Monoclinic Pd3Ir2NiSi3 from first principles

Pd3Ir2NiSi3 was derived from Pd3Pt2NiGe3 (Pm; itself made from Pd2Ge by substitution) by replacing Ge by Si, then replacing Pt by Ir.

We optimised the atoms and lattice with plane-wave PBEsol in VASP, keeping the symmetry. For comparison we relaxed it with the machine-learned potential SevenNet-l3i5.

Computing times, on virtual CPUs of a shared Intel Xeon server
Method | k-points | One run
PBEsol (VASP) | 6×9×6 | 1.8 min on 2 CPUs
r2SCAN (VASP) | 6×9×6 | 2.3 min on 12 CPUs
SevenNet-l3i5 | n/a | under 1 s on 1 CPU
One run is the wall time to compute the 9-atom cell from scratch, at fixed geometry with those k-points, plus any analysis of its bands, orbitals and charges, which differs between methods.

The properties listed below are for a state with no moment on Ni. The density of states is a broadened average over interpolated bands, and can be 20% or more from the value at the Fermi level itself.

The crystal is monoclinic (Pm). Its primitive cell in POSCAR format:
Pd3Ir2NiSi3
1.0
3.1315 0 -5.3788
0 -3.6405 0
-6.1528 0 -0.016
Ni Si Pd Ir
1 3 3 2
Direct
0.2494 0 0.2499
0.6495 0 0.3347
0.346 0 0.6558
0.9875 0.5 0.997
0.3937 0.5 0.0216
0.0363 0.5 0.4138
0.0063 0 0.7371
0.589 0.5 0.5818
0.7424 0 0.0083

At 0 K, SevenNet-l3i5 finds no imaginary vibration in a supercell of 72 atoms.

Formation energy (eV/atom): PBEsol gives −0.615, SevenNet-l3i5 gives −0.624
Volume per atom (Å³): PBEsol gives 13.41, SevenNet-l3i5 gives 13.85
Bulk modulus (GPa): SevenNet-l3i5 gives 204
Density of states at E_F (states/eV per atom): PBEsol gives 0.51

It has no band gap in PBEsol.